Relaxed structures: Hf3TaNi2

One point defect at a time was put into Hf3TaNi2: Hf-on-Ni antisite; Hf vacancy (next to 7 Hf, 4 Ni and 4 Ta); Ni-on-Hf antisite (next to 7 Hf, 4 Ni and 4 Ta). The perfect cell has 36 atoms. Its lattice was held, and the atoms relaxed.

A neutral Hf-on-Ni antisite in Hf3TaNi2 (Fmm2), 36-atom cell, relaxed in r2SCAN:
36
Lattice="7.6431 4.5117 0 7.6431 -4.5117 0 0 0 -8.8768" pbc="T T T"
Ni 6.312 -2.282 -8.072
Ni 11.451 2.234 -8.083
Ni 3.879 2.282 -8.072
Ni 6.383 2.277 -8.083
Ni 8.917 2.256 -8.107
Hf 8.917 -2.256 -7.959
Ta 2.619 -0.169 -7.322
Ta 12.738 0 -7.299
Ta 7.572 0.169 -7.322
Hf 5.114 -1.441 -5.901
Hf 5.076 1.441 -5.901
Hf 10.193 1.47 -5.859
Hf 7.641 3.041 -5.859
Hf 7.563 -3.124 -5.666
Hf 10.271 -1.388 -5.666
Hf 2.551 -0.021 -4.442
Hf 7.639 0.021 -4.442
Hf 12.738 0 -4.409
Ni 8.917 2.256 -3.651
Ni 8.917 -2.256 -3.612
Ni 3.832 -2.244 -3.65
Ni 6.354 -2.231 -3.623
Ni 3.837 2.231 -3.623
Ni 6.359 2.244 -3.65
Ta 5.095 0 -2.893
Ta 10.192 0.042 -2.906
Ta 7.642 4.47 -2.906
Hf 2.559 -1.472 -1.467
Hf 7.618 -1.422 -1.52
Hf 2.573 1.422 -1.52
Hf 7.632 1.472 -1.467
Hf 12.711 -1.452 -1.427
Hf 12.766 1.452 -1.427
Hf 5.095 0 -0.029
Hf 10.234 0.113 -0.049
Hf 7.6 4.398 -0.049

A neutral Hf-on-Ni antisite in Hf3TaNi2 (Fmm2), 36-atom cell, relaxed in PBEsol:
36
Lattice="7.5379 4.4955 0 7.5379 -4.4955 0 0 0 -8.8351" pbc="T T T"
Ni 8.794 2.248 -8.064
Ni 6.221 -2.269 -8.035
Ni 11.295 2.231 -8.043
Ni 3.83 2.269 -8.035
Ni 6.294 2.264 -8.043
Hf 8.794 -2.248 -7.941
Ta 2.578 -0.15 -7.276
Ta 12.563 0 -7.261
Ta 7.473 0.15 -7.276
Hf 5.039 -1.433 -5.866
Hf 5.012 1.433 -5.866
Hf 10.053 1.459 -5.831
Hf 7.536 3.037 -5.831
Hf 7.464 -3.112 -5.665
Hf 10.125 -1.383 -5.665
Hf 2.518 -0.017 -4.418
Hf 7.533 0.017 -4.418
Hf 12.563 0 -4.394
Ni 3.777 -2.237 -3.632
Ni 6.265 -2.228 -3.609
Ni 8.794 -2.248 -3.602
Ni 3.786 2.228 -3.609
Ni 6.273 2.237 -3.632
Ni 8.794 2.248 -3.631
Ta 5.025 0 -2.869
Ta 10.053 0.032 -2.887
Ta 7.535 4.464 -2.887
Hf 2.523 -1.458 -1.456
Hf 7.51 -1.413 -1.512
Hf 2.541 1.413 -1.512
Hf 7.528 1.458 -1.456
Hf 12.541 -1.442 -1.423
Hf 12.585 1.442 -1.423
Hf 10.096 0.108 -0.052
Hf 7.493 4.388 -0.052
Hf 5.025 0 -0.023

A neutral Hf vacancy (next to 7 Hf, 4 Ni and 4 Ta) in Hf3TaNi2 (Fmm2), 36-atom cell, relaxed in r2SCAN:
{"group": "Cmm2", "cell": {"a": 9.023, "b": 15.286, "c": 8.877}, "sites": [["Hf", "2a", 0, 0, 0.0049], ["Hf", "2a", 0, 0, 0.6615], ["Hf", "2b", 0, 0.5, 0.493], ["Hf", "4d", 0.158, 0.5, 0.1631], ["Hf", "4e", 0, 0.1774, 0.4983], ["Hf", "4e", 0, 0.3371, 0.9987], ["Hf", "8f", 0.1646, 0.1674, 0.16], ["Hf", "8f", 0.1732, 0.3442, 0.66], ["Ni", "4c", 0.25, 0.25, 0.4121], ["Ni", "4c", 0.25, 0.25, 0.9042], ["Ni", "8f", 0.2371, 0.0805, 0.4166], ["Ni", "8f", 0.2399, 0.0796, 0.9023], ["Ta", "2a", 0, 0, 0.3259], ["Ta", "2b", 0, 0.5, 0.834], ["Ta", "4e", 0, 0.1733, 0.8298], ["Ta", "4e", 0, 0.3377, 0.3218]]}

A neutral Hf vacancy (next to 7 Hf, 4 Ni and 4 Ta) in Hf3TaNi2 (Fmm2), 36-atom cell, relaxed in PBEsol:
{"group": "Cmm2", "cell": {"a": 8.991, "b": 15.076, "c": 8.835}, "sites": [["Hf", "2a", 0, 0, 0.005], ["Hf", "2a", 0, 0, 0.6613], ["Hf", "2b", 0, 0.5, 0.494], ["Hf", "4d", 0.158, 0.5, 0.163], ["Hf", "4e", 0, 0.1775, 0.4984], ["Hf", "4e", 0, 0.3373, 0.9986], ["Hf", "8f", 0.1634, 0.1673, 0.1602], ["Hf", "8f", 0.1725, 0.3443, 0.6605], ["Ni", "4c", 0.25, 0.25, 0.4121], ["Ni", "4c", 0.25, 0.25, 0.905], ["Ni", "8f", 0.2378, 0.0807, 0.4166], ["Ni", "8f", 0.24, 0.08, 0.9026], ["Ta", "2a", 0, 0, 0.3245], ["Ta", "2b", 0, 0.5, 0.8319], ["Ta", "4e", 0, 0.1737, 0.8285], ["Ta", "4e", 0, 0.3377, 0.3217]]}

A neutral Ni-on-Hf antisite (next to 7 Hf, 4 Ni and 4 Ta) in Hf3TaNi2 (Fmm2), 36-atom cell, relaxed in r2SCAN:
36
Lattice="7.6431 4.5117 0 7.6431 -4.5117 0 0 0 -8.8768" pbc="T T T"
Hf 5.051 -0.033 -8.871
Hf 7.688 4.479 -8.871
Ni 6.353 -2.264 -8.041
Ni 8.929 -2.212 -8.033
Ni 11.453 -2.212 -8.033
Ni 6.385 2.248 -8.041
Ni 8.967 2.18 -8.029
Ni 11.414 2.18 -8.029
Ta 7.583 0.002 -7.352
Ta 12.799 0.002 -7.352
Ta 2.548 0.035 -7.339
Hf 7.689 -3.032 -5.869
Hf 4.907 -1.54 -5.86
Hf 10.191 -1.071 -5.867
Hf 5.05 1.479 -5.869
Hf 7.831 2.972 -5.86
Ni 10.191 1.475 -5.841
Hf 2.548 0.042 -4.426
Hf 7.569 0.007 -4.439
Hf 12.813 0.007 -4.439
Ni 6.355 -2.264 -3.657
Ni 8.92 -2.195 -3.678
Ni 11.461 -2.195 -3.678
Ni 6.384 2.248 -3.657
Ni 8.966 2.172 -3.677
Ni 11.415 2.172 -3.677
Ta 5.048 -0.032 -2.876
Ta 10.191 -0.025 -2.87
Ta 7.691 4.48 -2.876
Hf 7.637 -1.489 -1.423
Hf 12.745 -1.489 -1.423
Hf 2.548 -1.443 -1.442
Hf 2.548 1.438 -1.436
Hf 7.655 1.457 -1.426
Hf 12.727 1.457 -1.426
Hf 10.191 -0.009 -0.007

A neutral Ni-on-Hf antisite (next to 7 Hf, 4 Ni and 4 Ta) in Hf3TaNi2 (Fmm2), 36-atom cell, relaxed in PBEsol:
36
Lattice="7.5379 4.4955 0 7.5379 -4.4955 0 0 0 -8.8351" pbc="T T T"
Hf 4.985 -0.026 -8.831
Hf 7.578 4.469 -8.831
Ni 6.269 -2.252 -8.009
Ni 8.804 -2.21 -7.997
Ni 11.297 -2.21 -7.997
Ni 6.294 2.243 -8.009
Ni 8.839 2.179 -7.993
Ni 11.262 2.179 -7.993
Ta 2.513 0.023 -7.301
Ta 7.479 0.002 -7.302
Ta 12.622 0.002 -7.302
Hf 7.579 -3.038 -5.844
Hf 4.853 -1.534 -5.835
Hf 10.051 -1.089 -5.842
Hf 4.984 1.458 -5.844
Ni 10.051 1.462 -5.817
Hf 7.71 2.962 -5.835
Hf 2.513 0.029 -4.404
Hf 7.47 0.006 -4.422
Hf 12.631 0.006 -4.422
Ni 8.798 -2.198 -3.662
Ni 11.303 -2.198 -3.662
Ni 8.838 2.172 -3.661
Ni 11.263 2.172 -3.661
Ni 6.271 -2.254 -3.639
Ni 6.293 2.241 -3.639
Ta 4.984 -0.027 -2.858
Ta 7.579 4.468 -2.858
Ta 10.051 -0.019 -2.848
Hf 7.535 -1.463 -1.421
Hf 12.566 -1.463 -1.421
Hf 2.513 -1.431 -1.435
Hf 2.513 1.436 -1.429
Hf 7.547 1.451 -1.42
Hf 12.555 1.451 -1.42
Hf 10.051 -0.006 -0.003
